Relaxed structures: Co3O4

One point defect at a time was put into Co3O4: O vacancy; Co vacancy (4-fold site); Co vacancy (6-fold site). The perfect cell has 28 atoms. Its lattice was held, and the atoms relaxed.

A neutral O vacancy in Co3O4 (I41/amd), 28-atom cell, spin-polarized, relaxed in PBE (VASP) (doubtful):
27
Lattice="-4.0176 0 4.0176 -4.0176 0 -4.0176 0 -8.0293 0" pbc="T T T"
Co -3.931 -4.111 -3.931
O -3.111 -0.892 -3.111
Co -3.005 -6.947 -3.005
Co -5.011 -1.004 -3.011
O -5.096 -2.944 -2.913
Co -2.011 -2.008 -2.011
O -2.921 -6.895 -1.133
O -1.112 -5.108 -1.112
Co -2.999 -5.029 -1.063
O -6.931 -2.944 -1.079
O -5.118 -1.106 -1.1
Co -1.009 -7.017 -1.009
Co -5.02 -3.019 -1.002
Co -7.029 -1.004 -0.993
O -4.929 -4.929 -0.911
O -3.11 -3.115 -0.911
O -0.905 -0.896 -0.905
Co -4.015 -8.022 0.002
O -0.908 -7.109 0.903
O -3.124 -4.924 0.893
O -4.929 -3.115 0.908
Co -5.08 -5.029 1.019
Co -3.011 -3.036 1.006
O -5.151 -6.895 1.096
O -2.908 -1.116 1.109
Co -2.019 -6.003 1.998
O -3.115 -7.109 3.11

A neutral Co vacancy (4-fold site) in Co3O4 (I41/amd), 28-atom cell, spin-polarized, relaxed in PBE (VASP) (doubtful):
{"group": "P-4m2", "cell": {"a": 5.682, "c": 8.029}, "sites": [["Co", "1b", 0.5, 0.5, 0], ["Co", "2g", 0, 0.5, 0.255], ["Co", "4j", 0, 0.2499, 0.8729], ["Co", "4k", 0.2459, 0.5, 0.6259], ["O", "4j", 0, 0.2259, 0.1153], ["O", "4j", 0, 0.2833, 0.6424], ["O", "4k", 0.2266, 0.5, 0.8648], ["O", "4k", 0.2726, 0.5, 0.3886]]}

A neutral Co vacancy (6-fold site) in Co3O4 (I41/amd), 28-atom cell, spin-polarized, relaxed in PBE (VASP) (doubtful):
{"group": "P2/m", "cell": {"a": 5.682, "b": 5.682, "c": 8.029, "beta": 90.0}, "sites": [["Co", "1a", 0, 0, 0], ["Co", "1d", 0.5, 0, 0], ["Co", "1f", 0, 0.5, 0.5], ["Co", "2m", 0.2508, 0, 0.6144], ["Co", "2n", 0.2573, 0.5, 0.8715], ["Co", "4o", 0.253, 0.2523, 0.2542], ["O", "2m", 0.023, 0, 0.2383], ["O", "2m", 0.4786, 0, 0.2397], ["O", "2n", 0.0228, 0.5, 0.2619], ["O", "2n", 0.4642, 0.5, 0.241], ["O", "4o", 0.2298, 0.2623, 0.4845], ["O", "4o", 0.2492, 0.225, 0.0128]]}
